MgGd4Rh (F-43m)

The starting structure is Materials Project mp-1191587.

VASP relaxed the atoms and the lattice in PBE+U, with PBE PAW potentials (Mg, Rh_pv, Gd), a 520 eV cutoff, Gaussian smearing of 0.1 eV, U = 6 eV on Gd f and 3×3×3 k-points along the computed cell's own vectors. The spins are collinear and spin–orbit coupling is left out, so no moment has an orbital part. An atom's moment is the part within a sphere round it, so the atoms' moments needn't add up to the cell's.

Computing times, on virtual CPUs of a shared Intel Xeon server
Method | k-points | Work | Runs | Total CPU time
PBE+U (VASP) | 3×3×3 | 1 cell of 24 atoms, relaxed | 2 | 4.2 h
A total includes any relaxation, mostly from another method's geometry, and further runs for band edges, spin states, other properties or references, whose cells and meshes can differ.

The PBE+U formation energy is against the pure elements, each relaxed by the same method, and has no fitted corrections. In a test on known compounds, such values lay typically 0.05 eV per atom from measured enthalpies, and over 0.18 in one case of ten. It doesn't show whether the crystal is stable against other compounds.

Net spin moment of the 24-atom cell: PBE+U gives 120.60 μB
Formation energy: PBE+U gives −0.338 eV/atom
Volume: PBE+U gives 28.24 Å³ per atom

In PBE+U the state given has parallel spins, and no gap or one of under 0.1 eV. Its spins started with sizes of 7 μB on Gd. The crystal was relaxed from a start with parallel spins. No other order was tried, so the true one is left open. The relaxation kept the symmetry of the atoms and their starting spins. Any distortions of under 0.02 Å were then averaged out.

The crystal is cubic (F-43m). Its 24-atom cell in POSCAR format:
MgGd4Rh
1.0
0 6.9722 6.9722
6.9722 0 6.9722
6.9722 6.9722 0
Mg Rh Gd
4 4 16
Direct
0.421 0.421 0.421
0.7369 0.421 0.421
0.421 0.421 0.7369
0.421 0.7369 0.421
0.8595 0.8595 0.8595
0.4214 0.8595 0.8595
0.8595 0.8595 0.4214
0.8595 0.4214 0.8595
0.4358 0.0642 0.4358
0.4358 0.4358 0.0642
0.0642 0.4358 0.4358
0.0642 0.4358 0.0642
0.0642 0.0642 0.4358
0.4358 0.0642 0.0642
0.8106 0.1894 0.8106
0.8106 0.8106 0.1894
0.1894 0.8106 0.8106
0.1894 0.8106 0.1894
0.1894 0.1894 0.8106
0.8106 0.1894 0.1894
0.6548 0.6548 0.6548
0.0357 0.6548 0.6548
0.6548 0.6548 0.0357
0.6548 0.0357 0.6548

Spin moments in μB, in the same order of atoms:
PBE+U: 0.00 0.00 0.00 0.00 −0.17 −0.17 −0.17 −0.17 7.07 7.07 7.07 7.07 7.07 7.07 6.99 6.99 6.99 6.99 6.99 6.99 7.03 7.03 7.03 7.03

The measured lattice constant a is 13.808 Å (Tuncel et al., 2007; one of 2 reports), while PBE+U gives 13.944 Å.